Triclinic Zr3PtS4Se2Te2 from first principles

This crystal was modelled from Pt2S2SeTe (Cm; itself made from PtSSe by substitution) by replacing 75% of the Pt by Sn in an ordered pattern, then replacing Sn by Zr.

Method
rVV10: plane-wave DFT (our DFT code), gave the structure
HSE06+D3(BJ): hybrid DFT (our DFT code), relaxed for itself
PET-OMat-S+D3(BJ): machine-learned potential, relaxed for itself

Computing times, on virtual CPUs of a shared AMD EPYC server
Method | k-points | One run
rVV10 (our DFT code) | 4×4×4 | 1.9 min on 1 CPU
r2SCAN+D3(BJ) (our DFT code) | 4×4×4 | 93 s on 1 CPU
B3PW91 (VASP) | 3×3×2 | not given
HSE06+D3(BJ) (our DFT code) | 3×3×3 | 1.8 min on 2 CPUs
PET-OMat-S+D3(BJ) | n/a | under 1 s on 1 CPU
One run is the wall time to compute the 12-atom cell from scratch, at fixed geometry with those k-points, plus any analysis of its bands, orbitals and charges, which differs between methods. Semilocal runs correct the energies, forces and stresses of HSE06+D3(BJ) (our DFT code) for a coarse k-mesh, and a single run's time leaves them out.

Spin-orbit coupling is left out of the properties listed below, though the crystal holds Pt and Te. The formation energy's elemental references include the S8 molecule. HSE06+D3(BJ) (our DFT code): In tests on layered crystals, this functional made a layer's own lattice about 1% too small, and put the layers about 3% too close. The HSE06+D3(BJ) k-mesh is coarse, which can put its gap about 0.1 eV off. The geometry comes from the rVV10 functional, which tends to make lattice constants too large, by up to about 3%.

Properties
Method | Band gap (eV) | Formation energy (eV/atom) | Volume per atom (Å³) | Bulk modulus (GPa)
rVV10 | 0.29 | −1.104 | 25.19 | 31
HSE06+D3(BJ) | 0.74 | −1.259 | 22.78 | n/a
PET-OMat-S+D3(BJ) | n/a | −1.104 | 23.29 | 33

The hybrid B3PW91 in the program VASP disagrees on the band gap, giving 1.18 eV.

Stability
At 0 K, rVV10 finds no imaginary vibration at the zone centre.

Structure
The crystal is triclinic (P1). Its primitive cell in extended XYZ format, in Å:
12
Lattice="-3.7134 -1.8843 -5.9091 -7.0599 -1.8503 -0.3429 -0.0236 7.4723 0.0317" pbc="T T T"
S -5.415 0.004 -0.417
S -5.21 3.769 -0.467
S -3.433 5.611 -3.174
S -3.537 1.777 -3.377
Se -6.705 3.762 -3.851
Se -6.738 0.016 -3.937
Te -1.554 0.044 -0.903
Te -1.515 3.655 -0.821
Zr -5.737 5.663 -2.188
Zr -5.728 1.873 -2.162
Zr -4.086 3.823 -4.837
Pt -4.362 -0.1 -4.92